Monoclinic Cr5NiSe8 from first principles

This crystal was modelled from Cr5NiS8 (P2/m) by replacing S by Se.

Structure relaxed by r2SCAN in the program VASP. Relaxed separately: the machine-learned potential PET-OMat-S.

Computing times, on virtual CPUs of a shared Intel Xeon server
Method | k-points | One run
r2SCAN (VASP) | 6×10×3 | not given
HSE06 (VASP) | 3×6×2 | not given
PET-OMat-S | n/a | under 1 s on 1 CPU
PBEsol+DMFT (w2dynamics) | 10×6×4 | 24 min on 16 CPUs
One run is the wall time to compute the 14-atom cell from scratch, at fixed geometry with those k-points, plus any analysis of its bands, orbitals and charges, which differs between methods. DMFT's k-points and times are for primitive cells, which can have fewer atoms, and one run covers its bands and all the iterations of its loop.

r2SCAN tends to overstate a metal's moments. The density of states is a broadened average over interpolated bands, and can be 20% or more from the value at the Fermi level itself. Bulk Cr5NiSe8 was computed with parallel spins. At its relaxed geometry under PBEsol, one antiparallel start ends within 15 meV per magnetic atom, so the true order is left open. That test may not hold for r2SCAN, which finds much larger moments.

data_Cr5NiSe8
_symmetry_space_group_name_H-M 'P2/m'
_symmetry_Int_Tables_number 10
_cell_length_a 6.398
_cell_length_b 3.659
_cell_length_c 11.686
_cell_angle_alpha 90
_cell_angle_beta 91.11
_cell_angle_gamma 90
loop_
_atom_site_label
_atom_site_fract_x
_atom_site_fract_y
_atom_site_fract_z
Se1 0.6734 0 0.1197
Se2 0.3419 0 0.3639
Se3 0.1572 0.5 0.1281
Se4 0.1724 0.5 0.6277
Cr1 0.5 0.5 0.5
Cr2 0.0165 0 0.7454
Cr3 0.5159 0.5 0.2344
Ni1 0 0 0

At 0 K, PET-OMat-S finds no imaginary vibration in a supercell of 56 atoms.

Property | Method and value
Formation energy (eV/atom) | r2SCAN gives −0.745, PET-OMat-S gives −0.466
Spin moment per atom (μB) | r2SCAN gives 1.26
Volume per atom (Å³) | r2SCAN gives 19.54, PET-OMat-S gives 19.22
Bulk modulus (GPa) | PET-OMat-S gives 59
Density of states within 0.4 eV of E_F (states/eV per atom) | r2SCAN gives 0.34

It has no band gap in r2SCAN, and the states at the Fermi level are mainly Cr d and Ni d. Dynamical mean-field theory (PBEsol+DMFT in w2dynamics; U = 4.5 eV and J = 0.7 eV on Cr d; U = 8.5 eV and J = 0.93 eV on Ni d; a static U of 3 eV on Se p) describes the paramagnet at 600 K. Such results depend on U and J, and some true Mott insulators stay metals. The paramagnet is a bad metal, in which d electrons of Cr scatter too strongly to form quasiparticles, so it has no mass enhancement. It has unscreened d moments of up to 3.6 μB.